CsLiS (P4/nmm)

This crystal was derived from CsNaS (P4/nmm) by replacing Na by Li.

The geometry is from PBEsol (VASP, 520 eV cutoff) under symmetry constraints. Single-point runs followed with the hybrid PBE0 (VASP). Values from the machine-learned potential PET-OMAD-S follow a separate relaxation.

Computing times, on virtual CPUs of a shared Intel Xeon server
Method | k-points | One run
PBEsol (VASP) | 5×5×3 | not given
r2SCAN+D3(BJ) (GPAW) | 5×5×3 | 61 s on 2 CPUs
PBE0 (VASP) | 3×3×2 | not given
PET-OMAD-S | n/a | under 1 s on 1 CPU
One run is the wall time to compute the 6-atom cell from scratch, at fixed geometry with those k-points, plus any analysis of its bands, orbitals and charges, which differs between methods.

The formation energy's elemental references include the S8 molecule. For the thermal conductivity, force constants were fitted to randomly displaced supercells, with k-meshes of their own, for the phonons' Boltzmann equation with three-phonon, four-phonon and isotope scattering. The crystal is perfect, ordered and at its 0 K volume, and conduction by electrons is left out. With PBEsol, half of 51 measured crystals came within a fifth and nine in ten within a factor of 1.7, not counting the softest and most anharmonic, for which no value is given. Heat that tunnels between modes is added, by Wigner's formula. For soft crystals, as here, the conductivity has typically come out a fifth too low. A random alloy can conduct several times less than an ordered one. A learned potential lacks long-range dipole forces, and is typically 10 to 25% from DFT.

The crystal is tetragonal, P4/nmm (No. 129, origin choice 1), with a = 4.416 Å, c = 7.710 Å. Its sites are Li 2a (0, 0, 0); S 2c (1/2, 0, 0.161); Cs 2c (0, 1/2, 0.339).

At 0 K, PBEsol finds no imaginary vibration at the zone centre.

Band gap (eV): PBEsol gives 2.48, PBE0 gives 4.25
Formation energy (eV/atom): PBEsol gives −1.233, PET-OMAD-S gives −1.244
Volume per atom (Å³): PBEsol gives 25.06, PET-OMAD-S gives 24.97
Mean lattice thermal conductivity at 300 K (W/(m K)): PBEsol gives 1.83, PET-OMAD-S gives 1.91

In PBEsol the gap is direct; the valence edge is mainly S p; the conduction edge is mainly Cs d.